Relaxed structures: ScRu2Ge2

The amount of Ga in ScRu2Ge2 was varied, by putting it in place of one Ge atom in cells of 25 and 10 atoms. In each cell the atoms and the lattice relaxed.

ScRu2Ge2 (I4/mmm), relaxed in vdW-DF-cx (VASP):
{"group": "I4/mmm", "cell": {"a": 4.183, "c": 9.632}, "sites": [["Ge", "4e", 0, 0, 0.3728], ["Ru", "4d", 0, 0.5, 0.25], ["Sc", "2a", 0, 0, 0]]}

ScRu2Ge2 (I4/mmm), relaxed in r2SCAN+rVV10 (our DFT code):
{"group": "I4/mmm", "cell": {"a": 4.182, "c": 9.538}, "sites": [["Ge", "4e", 0, 0, 0.3721], ["Ru", "4d", 0, 0.5, 0.25], ["Sc", "2a", 0, 0, 0]]}

ScRu2Ge2 (I4/mmm), relaxed in HSE06 (our DFT code):
{"group": "I4/mmm", "cell": {"a": 4.204, "c": 9.452}, "sites": [["Ge", "4e", 0, 0, 0.3695], ["Ru", "4d", 0, 0.5, 0.25], ["Sc", "2a", 0, 0, 0]]}

Ga substituting for Ge in ScRu2Ge2 (I4/mmm), 10% Ga, relaxed in r2SCAN (our DFT code):
{"group": "I4", "cell": {"a": 9.396, "c": 9.546}, "sites": [["Ga", "2a", 0, 0, 0.4261], ["Ge", "2a", 0, 0, 0.1703], ["Ge", "8c", 0.1011, 0.699, 0.6714], ["Ge", "8c", 0.1012, 0.6991, 0.9285], ["Ru", "4b", 0, 0.5, 0.05], ["Ru", "8c", 0.0992, 0.1998, 0.0481], ["Ru", "8c", 0.1001, 0.2009, 0.5531], ["Sc", "2a", 0, 0, 0.7923], ["Sc", "8c", 0.1012, 0.7001, 0.3018]]}

Ga substituting for Ge in ScRu2Ge2 (I4/mmm), 10% Ga, relaxed in PBEsol (our DFT code):
{"group": "I4", "cell": {"a": 9.291, "c": 9.613}, "sites": [["Ga", "2a", 0, 0, 0.423], ["Ge", "2a", 0, 0, 0.172], ["Ge", "8c", 0.1012, 0.6989, 0.6738], ["Ge", "8c", 0.1019, 0.6987, 0.9266], ["Ru", "4b", 0, 0.5, 0.0503], ["Ru", "8c", 0.0991, 0.2001, 0.0478], ["Ru", "8c", 0.0997, 0.2002, 0.5532], ["Sc", "2a", 0, 0, 0.7961], ["Sc", "8c", 0.1011, 0.6999, 0.3006]]}

Ga substituting for Ge in ScRu2Ge2 (I4/mmm), 10% Ga, relaxed in r2SCAN+rVV10 (our DFT code):
{"group": "I4", "cell": {"a": 9.367, "c": 9.522}, "sites": [["Ga", "2a", 0, 0, 0.4256], ["Ge", "2a", 0, 0, 0.1708], ["Ge", "8c", 0.1012, 0.699, 0.6718], ["Ge", "8c", 0.1014, 0.699, 0.9281], ["Ru", "4b", 0, 0.5, 0.0501], ["Ru", "8c", 0.0991, 0.1998, 0.048], ["Ru", "8c", 0.1, 0.2008, 0.5531], ["Sc", "2a", 0, 0, 0.7934], ["Sc", "8c", 0.1011, 0.7002, 0.3014]]}

Ga substituting for Ge in ScRu2Ge2 (I4/mmm), 10% Ga, relaxed in HSE06 (our DFT code):
{"group": "I4", "cell": {"a": 9.438, "c": 9.404}, "sites": [["Ga", "2a", 0, 0, 0.4295], ["Ge", "2a", 0, 0, 0.1673], ["Ge", "8c", 0.1011, 0.6989, 0.6688], ["Ge", "8c", 0.1011, 0.6992, 0.931], ["Ru", "4b", 0, 0.5, 0.0498], ["Ru", "8c", 0.0991, 0.1997, 0.0482], ["Ru", "8c", 0.1003, 0.2014, 0.5535], ["Sc", "2a", 0, 0, 0.7923], ["Sc", "8c", 0.1016, 0.6992, 0.3013]]}

Ga substituting for Ge in ScRu2Ge2 (I4/mmm), 25% Ga, relaxed in r2SCAN (our DFT code):
10
Lattice="2.1082 -2.1082 -4.7611 -2.1082 2.1082 -4.7611 4.2174 4.2174 0" pbc="T T T"
Ge 2.109 2.109 -8.263
Ru 2.115 0.002 -7.117
Ru 0.002 2.115 -7.117
Ru 4.215 2.102 -7.117
Ru 2.102 4.215 -7.117
Ga 0 0 -5.923
Sc 2.109 2.109 -4.914
Ge 0 0 -3.482
Ge 2.109 2.109 -1.209
Sc 0 0 -0.111

Ga substituting for Ge in ScRu2Ge2 (I4/mmm), 25% Ga, relaxed in PBEsol (our DFT code):
10
Lattice="2.0773 -2.0773 -4.8084 -2.0773 2.0773 -4.8084 4.1591 4.1591 0" pbc="T T T"
Ge 2.08 2.08 -8.405
Ga 0 0 -5.975
Sc 2.08 2.08 -4.824
Ge 0 0 -3.573
Ru 2.083 0.002 -2.41
Ru 0.002 2.083 -2.41
Ru 4.157 2.076 -2.41
Ru 2.076 4.157 -2.41
Ge 2.08 2.08 -1.229
Sc 0 0 -0.013

Ga substituting for Ge in ScRu2Ge2 (I4/mmm), 25% Ga, relaxed in vdW-DF-cx (VASP):
10
Lattice="2.0899 -2.0899 -4.8162 -2.0899 2.0899 -4.8162 4.182 4.182 0" pbc="T T T"
Ge 2.091 2.091 -8.402
Ru 2.089 0.002 -7.22
Ru 0.002 2.089 -7.22
Ru 4.18 2.093 -7.22
Ru 2.093 4.18 -7.22
Ga 0 0 -5.988
Sc 2.091 2.091 -4.869
Ge 0 0 -3.577
Ge 2.091 2.091 -1.229
Sc 0 0 -0.036

Ga substituting for Ge in ScRu2Ge2 (I4/mmm), 25% Ga, relaxed in r2SCAN+rVV10 (our DFT code):
10
Lattice="2.1004 -2.1004 -4.7467 -2.1004 2.1004 -4.7467 4.2021 4.2021 0" pbc="T T T"
Ge 2.101 2.101 -8.252
Ru 2.106 0.002 -7.105
Ru 0.002 2.106 -7.105
Ru 4.2 2.096 -7.105
Ru 2.096 4.2 -7.105
Ga 0 0 -5.907
Sc 2.101 2.101 -4.861
Ge 0 0 -3.486
Ge 2.101 2.101 -1.21
Sc 0 0 -0.078

Ga substituting for Ge in ScRu2Ge2 (I4/mmm), 25% Ga, relaxed in HSE06 (our DFT code):
10
Lattice="2.1225 -2.1225 -4.6757 -2.1225 2.1225 -4.6757 4.2453 4.2453 0" pbc="T T T"
Ge 2.123 2.123 -8.084
Ru 2.133 0.002 -6.992
Ru 0.002 2.133 -6.992
Ru 4.243 2.112 -6.992
Ru 2.112 4.243 -6.992
Ga 0 0 -5.849
Sc 2.123 2.123 -4.833
Ge 0 0 -3.376
Ge 2.123 2.123 -1.211
Sc 0 0 -0.112
